Relaxed structures: La4GeSb

Films of La4GeSb were cut with (001) or (100) faces. Each has the bulk's composition, and bare surfaces. Indices refer to the conventional cell of the ordered crystal (P21/m). The in-plane lattice was held at the bulk's, and all atoms relaxed.

La4GeSb (P21/m), relaxed in PBEsol (doubtful: it relaxed to a cell whose proportions differ from the given one's by over 8%):
{"group": "P2_1/m", "cell": {"a": 6.475, "b": 6.602, "c": 9.15, "beta": 109.86}, "sites": [["Ge", "2e", 0.2006, 0.25, 0.4156], ["La", "2e", 0.0822, 0.75, 0.3829], ["La", "2e", 0.1254, 0.75, 0.9153], ["La", "4f", 0.4884, 0.002, 0.7109], ["Sb", "2e", 0.2878, 0.25, 0.9566]]}

La4GeSb (P21/m), relaxed in r2SCAN+SOC:
{"group": "P2_1/m", "cell": {"a": 6.963, "b": 6.611, "c": 9.055, "beta": 108.84}, "sites": [["Ge", "2e", 0.2073, 0.25, 0.4183], ["La", "2e", 0.0762, 0.75, 0.3911], ["La", "2e", 0.1124, 0.75, 0.9057], ["La", "4f", 0.4994, 0.5028, 0.2867], ["Sb", "2e", 0.2755, 0.25, 0.9503]]}

The (001) surface of La4GeSb (P21/m), 8.6 Å film, relaxed in r2SCAN:
12
Lattice="6.9535 0 0 0 6.6134 0 0 0 20.8498" pbc="T T F"
Sb 1.941 1.653 6.77
La 1.246 4.96 7.225
La 4.45 0.076 8.32
La 4.45 3.231 8.32
La 0.832 1.653 9.783
Ge 6.614 4.96 9.89
Ge 3.686 1.653 10.96
La 2.515 4.96 11.067
La 5.851 3.382 12.53
La 5.851 6.538 12.53
La 2.1 1.653 13.624
Sb 1.405 4.96 14.08

The (001) surface of La4GeSb (P21/m), 8.6 Å film, relaxed in PBEsol:
12
Lattice="6.4751 0 0 0 6.6011 0 0 0 20.8498" pbc="T T F"
Sb 1.263 1.65 6.958
La 0.929 4.951 7.39
La 4.156 0.116 8.171
La 4.156 3.185 8.171
La 0.563 1.65 10.028
Ge 5.945 4.951 10.046
Ge 3.646 1.65 10.804
La 2.553 4.951 10.822
La 5.435 3.416 12.679
La 5.435 6.486 12.679
La 2.188 1.65 13.46
Sb 1.854 4.951 13.892

The (100) surface of La4GeSb (P21/m), 12.2 Å film, relaxed in r2SCAN:
24
Lattice="6.6134 0 0 0 9.059 0 0 0 24.1714" pbc="T T F"
La 1.653 5.539 6.097
La 1.653 1.007 6.931
Ge 4.96 5.606 7.174
Sb 4.96 1.047 7.772
La 0.138 3.706 8.811
La 3.169 3.706 8.811
La 0.164 7.492 8.825
La 3.143 7.492 8.825
Sb 1.653 1.096 10.36
Ge 1.653 5.539 10.896
La 4.96 1.126 11.269
La 4.96 5.513 11.461
La 1.653 7.914 12.71
La 1.653 3.242 12.902
Ge 4.96 7.887 13.275
Sb 4.96 3.271 13.811
La 3.471 5.935 15.346
La 6.449 5.935 15.346
La 3.445 0.662 15.36
La 6.476 0.662 15.36
Sb 1.653 3.32 16.4
Ge 1.653 7.82 16.997
La 4.96 3.361 17.24
La 4.96 7.887 18.074

The (100) surface of La4GeSb (P21/m), 12.2 Å film, relaxed in PBEsol:
24
Lattice="6.6011 0 0 0 9.1501 0 0 0 24.1714" pbc="T T F"
La 1.65 5.654 6.465
La 1.65 1.031 7.136
Ge 4.951 5.694 7.584
Sb 4.951 1.063 7.88
La 0.144 3.701 8.977
La 3.156 3.701 8.977
La 0.16 7.629 9.061
La 3.141 7.629 9.061
Sb 1.65 1.122 10.449
Ge 1.65 5.596 10.995
La 4.951 1.155 11.278
La 4.951 5.546 11.411
La 1.65 8.016 12.761
La 1.65 3.257 12.893
Ge 4.951 7.965 13.177
Sb 4.951 3.289 13.722
La 3.46 5.933 15.11
La 6.441 5.933 15.11
La 3.445 0.71 15.194
La 6.457 0.71 15.194
Sb 1.65 3.348 16.291
Ge 1.65 7.868 16.587
La 4.951 3.38 17.035
La 4.951 7.907 17.706

The (100) surface of La4GeSb (P21/m), 12.2 Å film, relaxed in r2SCAN+SOC:
24
Lattice="6.6117 0 0 0 9.0526 0 0 0 24.1714" pbc="T T F"
La 1.653 5.539 6.087
La 1.653 1.012 6.924
Ge 4.959 5.602 7.158
Sb 4.959 1.046 7.769
La 0.135 3.704 8.805
La 3.17 3.704 8.805
La 0.161 7.481 8.819
La 3.145 7.481 8.819
Sb 1.653 1.095 10.356
Ge 1.653 5.534 10.89
La 4.959 1.122 11.268
La 4.959 5.511 11.467
La 1.653 7.906 12.704
La 1.653 3.242 12.903
Ge 4.959 7.883 13.282
Sb 4.959 3.269 13.815
La 3.441 0.66 15.367
La 6.476 0.66 15.367
La 3.467 5.936 15.353
La 6.45 5.936 15.353
Sb 1.653 3.319 16.402
Ge 1.653 7.815 17.013
La 4.959 3.352 17.248
La 4.959 7.878 18.085
